Relaxed structures: Ag2CuAl

Films of Ag2CuAl with (110) faces were cut to different thicknesses. Each has the bulk's composition, and bare surfaces. The in-plane lattice was held at the bulk's, and all atoms relaxed.

Ag2CuAl (P4mm), relaxed in PBEsol:
{"group": "P4mm", "cell": {"a": 2.999, "c": 6.588}, "sites": [["Ag", "1a", 0, 0, 0.002], ["Ag", "1b", 0.5, 0.5, 0.2955], ["Al", "1b", 0.5, 0.5, 0.7438], ["Cu", "1a", 0, 0, 0.5427]]}

The (110) surface of Ag2CuAl (P4mm), 4.3 Å film, relaxed in r2SCAN:
8
Lattice="6.735 0 0 0 4.2389 0 0 0 15.1373" pbc="T T F"
Al 1.73 0 6.328
Ag 4.751 0 6.548
Ag 0.091 2.119 6.532
Cu 2.965 2.119 6.657
Cu 2.965 0 8.48
Ag 0.091 0 8.606
Ag 4.751 2.119 8.59
Al 1.73 2.119 8.81

The (110) surface of Ag2CuAl (P4mm), 4.3 Å film, relaxed in PBEsol:
8
Lattice="6.5883 0 0 0 4.2416 0 0 0 15.1373" pbc="T T F"
Al 1.683 0 6.343
Ag 0.076 2.121 6.539
Ag 4.65 0 6.556
Cu 2.92 2.121 6.629
Cu 2.92 0 8.508
Ag 0.076 0 8.599
Ag 4.65 2.121 8.581
Al 1.683 2.121 8.794

The (110) surface of Ag2CuAl (P4mm), 6.4 Å film, relaxed in r2SCAN:
12
Lattice="6.735 0 0 0 4.2389 0 0 0 17.2746" pbc="T T F"
Al 1.743 0 6.477
Ag 0.027 2.119 6.523
Ag 4.725 0 6.559
Cu 3.055 2.119 6.637
Cu 3.049 0 8.637
Ag 6.733 0 8.637
Al 1.674 2.119 8.637
Ag 4.79 2.119 8.637
Cu 3.055 2.119 10.637
Ag 4.725 0 10.716
Al 1.743 0 10.797
Ag 0.027 2.119 10.752

The (110) surface of Ag2CuAl (P4mm), 6.4 Å film, relaxed in PBEsol:
12
Lattice="6.5883 0 0 0 4.2416 0 0 0 17.2746" pbc="T T F"
Al 1.693 0 6.45
Ag 0.02 2.121 6.526
Ag 4.631 0 6.574
Cu 2.998 2.121 6.617
Ag 0.009 0 8.637
Cu 2.978 0 8.637
Al 1.636 2.121 8.637
Ag 4.681 2.121 8.637
Ag 4.631 0 10.701
Ag 0.02 2.121 10.748
Cu 2.998 2.121 10.658
Al 1.693 0 10.825

The (110) surface of Ag2CuAl (P4mm), 8.5 Å film, relaxed in r2SCAN:
16
Lattice="6.735 0 0 0 4.2389 0 0 0 19.4119" pbc="T T F"
Al 1.756 0 6.486
Ag 0.055 2.119 6.536
Ag 4.708 0 6.558
Cu 3.022 2.119 6.611
Ag 6.717 0 8.634
Ag 4.764 2.119 8.623
Cu 3.078 0 8.679
Al 1.708 2.119 8.672
Al 1.708 0 10.74
Cu 3.078 2.119 10.733
Ag 4.764 0 10.789
Ag 6.717 2.119 10.777
Cu 3.022 0 12.801
Ag 0.055 0 12.876
Al 1.756 2.119 12.926
Ag 4.708 2.119 12.854

The (110) surface of Ag2CuAl (P4mm), 8.5 Å film, relaxed in PBEsol:
16
Lattice="6.5883 0 0 0 4.2416 0 0 0 19.4119" pbc="T T F"
Al 1.704 0 6.443
Ag 0.041 2.121 6.532
Ag 4.619 0 6.569
Cu 2.972 2.121 6.584
Ag 6.58 0 8.636
Ag 4.658 2.121 8.629
Cu 3.006 0 8.67
Al 1.666 2.121 8.656
Cu 3.006 2.121 10.742
Al 1.666 0 10.756
Ag 4.658 0 10.783
Ag 6.58 2.121 10.776
Cu 2.972 0 12.828
Ag 4.619 2.121 12.843
Ag 0.041 0 12.88
Al 1.704 2.121 12.969
